Relaxed structures: GaSb

The crystal structure of GaSb was changed from wurtzite to Immm, NiAs type, zinc blende or I-4m2. The composition was held, and the atoms and the lattice relaxed within each structure's symmetry.

GaSb (Immm), unstable to distortion according to a learned potential, relaxed in PBEsol (VASP):
{"group": "Immm", "cell": {"a": 3.165, "b": 5.068, "c": 5.669}, "sites": [["Ga", "2a", 0, 0, 0], ["Sb", "2c", 0, 0, 0.5]]}

GaSb (P63/mmc), relaxed in PBEsol (VASP):
{"group": "P6_3/mmc", "cell": {"a": 3.86, "c": 7.197}, "sites": [["Ga", "2a", 0, 0, 0], ["Sb", "2c", "1/3", "2/3", 0.25]]}

GaSb (I-4m2), relaxed in PBEsol (VASP):
{"group": "I-4m2", "cell": {"a": 5.457, "c": 3.069}, "sites": [["Ga", "2d", 0, 0.5, 0.75], ["Sb", "2a", 0, 0, 0]]}
